Trigonal Na3H6TaO7 from first principles

This crystal was built from Na3H6VO7 (R3) by replacing V by Ta.

Structure relaxed by PBE in the program VASP. Also run on that structure: the hybrid PBE0 (VASP) and r2SCAN (VASP). Relaxed separately: the machine-learned potential MACE-MPA-0.

Computing times, on virtual CPUs of a shared server
Method | k-points | One run
PBE (VASP) | 4×4×4 | 1.8 min on 1 CPU
r2SCAN (VASP) | 4×4×4 | 2.1 min on 2 CPUs
PBE0 (VASP) | 2×2×2 | 2.5 min on 2 CPUs
MACE-MPA-0 | n/a | 1 s on 1 CPU
One run is the wall time to compute the 17-atom cell from scratch, at fixed geometry with those k-points, plus any analysis of its bands, orbitals and charges, which differs between methods.

Property | Method and value
Band gap (eV) | PBE gives 4.29, PBE0 gives 6.65, r2SCAN gives 4.87
Formation energy (eV/atom) | PBE gives −1.625
Volume per atom (Å³) | PBE gives 10.36, MACE-MPA-0 gives 10.40
Bulk modulus (GPa) | MACE-MPA-0 gives 35
Harmonic-mean electron mass (m_e) | PBE gives 0.539

In PBE the gap is indirect; the valence edge is mainly O p; the conduction edge is mainly O s and Na s.

At 0 K, MACE-MPA-0 finds no imaginary vibration at the zone centre.

data_Na3H6TaO7
_symmetry_space_group_name_H-M 'R3'
_symmetry_Int_Tables_number 146
_cell_length_a 8.759
_cell_length_b 8.759
_cell_length_c 7.954
_cell_angle_alpha 90
_cell_angle_beta 90
_cell_angle_gamma 120
loop_
_atom_site_label
_atom_site_fract_x
_atom_site_fract_y
_atom_site_fract_z
H1 0.4558 0.2963 0.0475
H2 0.6615 0.0043 0.2603
O1 0 0 0.2329
O2 0.4378 0.2003 0.2435
O3 0.3108 0.4329 0.2728
Na1 0.1072 0.458 0.0768
Ta1 0 0 0.9995

Na has 5 O at 2.36 to 2.53 Å; Ta has 4 O at 1.86 to 1.88 Å.